Relaxed structures: In2GeSiO7

One point defect at a time was put into In2GeSiO7: O vacancy (site 2 of 5); Cu interstitial; H interstitial. The perfect cell has 33 atoms. Its lattice was held, and the atoms relaxed.

A neutral O vacancy (site 2 of 5) in In2GeSiO7 (Cm), 33-atom cell, relaxed in PBE (VASP):
32
Lattice="5.6608 0 4.77 4.4207 -4.4316 -4.7736 4.4207 4.4316 -4.7736" pbc="T T T"
Ge 9.704 -0.207 -7.676
O 8.235 0.519 -6.84
Si 6.659 0.129 -6.593
O 10.706 -0.106 -6.122
O 6.493 -1.287 -5.739
O 6.3 1.493 -5.634
In 8.05 2.628 -5.026
In 4.462 -1.708 -4.797
In 7.733 -2.813 -4.718
In 4.396 1.827 -4.607
O 5.744 -3.09 -3.826
O 9.322 1.457 -3.833
O 9.129 -1.479 -3.718
O 4.763 0.036 -3.341
O 11.578 0.005 -3.305
Ge 8.929 0.046 -2.821
O 7.218 0.334 -2.518
Si 5.707 0.075 -1.985
O 2.856 -0.083 -1.252
O 8.761 -3.124 -1.168
O 9.667 0.044 -1.219
O 5.579 -1.34 -1.14
O 5.311 1.368 -1.024
O 8.705 3.022 -1.033
In 6.837 -2.838 -0.112
In 6.681 2.726 0.012
O 8.155 -1.515 0.945
O 8.045 1.464 1.057
O 3.665 -0.191 1.323
Ge 7.79 -0.071 1.907
O 6.079 -0.153 2.224
Si 4.54 -0.11 2.743

A neutral Cu interstitial in In2GeSiO7 (Cm), 33-atom cell, relaxed in PBE (VASP):
34
Lattice="5.6608 0 4.77 4.4207 -4.4316 -4.7736 4.4207 4.4316 -4.7736" pbc="T T T"
O 8.329 -0.618 -7.708
Ge 10.076 -0.101 -7.686
Si 6.955 -0.178 -6.908
O 7.178 1.198 -6.059
O 10.475 0.032 -5.971
O 6.522 -1.397 -5.854
In 8.026 2.772 -4.783
In 7.813 -2.703 -4.682
In 4.439 -1.673 -4.738
In 4.212 1.888 -4.483
Cu 6.822 0.368 -4.318
O 6.038 2.864 -3.893
O 5.81 -2.962 -3.738
O 9.188 -1.44 -3.584
O 9.385 1.613 -3.599
O 4.888 0.037 -3.28
O 11.49 -0.015 -3.326
Ge 9.099 0.112 -2.696
O 7.295 0.188 -2.369
Si 5.725 0.074 -1.849
O 3.027 0.019 -1.208
O 9.761 0.158 -1.062
O 8.759 -3.079 -0.998
O 5.556 -1.292 -0.968
O 5.362 1.421 -0.982
O 8.552 3.061 -0.982
In 6.824 -2.741 0.01
In 6.64 2.766 0.041
O 8.167 -1.47 1.063
O 7.928 1.427 1.117
O 3.714 0.03 1.496
Ge 7.777 -0.06 2.059
O 6.129 -0.259 2.593
Si 4.564 -0.04 2.912

A neutral H interstitial in In2GeSiO7 (Cm), 33-atom cell, relaxed in PBE (VASP):
34
Lattice="5.6608 0 4.77 4.4207 -4.4316 -4.7736 4.4207 4.4316 -4.7736" pbc="T T T"
Ge 9.745 -0.016 -7.44
O 8.043 -0.203 -7.104
Si 6.529 -0.013 -6.583
O 10.555 0.021 -5.885
O 6.162 -1.355 -5.698
O 6.343 1.386 -5.716
In 7.731 2.83 -4.702
In 7.465 -2.586 -4.446
O 9.289 -1.645 -3.873
O 9.016 1.441 -3.727
O 5.499 -2.996 -3.634
O 5.732 2.895 -3.54
O 4.704 -0.041 -3.32
O 11.252 0.029 -3.191
O 7.196 -0.7 -2.852
Ge 8.95 -0.144 -2.908
H 5.936 1.967 -2.323
Si 5.802 -0.223 -2.122
O 6.045 1.335 -1.515
O 9.289 0.015 -1.175
O 2.909 0.169 -1.078
O 8.549 -3.018 -0.951
O 8.752 3.153 -0.961
O 5.392 -1.251 -0.923
In 10.03 1.69 0.007
In 6.613 -2.684 0.132
In 9.856 -1.674 0.058
In 6.83 2.763 0.063
O 8.145 1.53 1.127
O 7.979 -1.446 1.226
O 3.61 0.05 1.532
Ge 7.784 0.093 2.103
O 6.07 0.238 2.459
Si 4.523 0.092 2.905
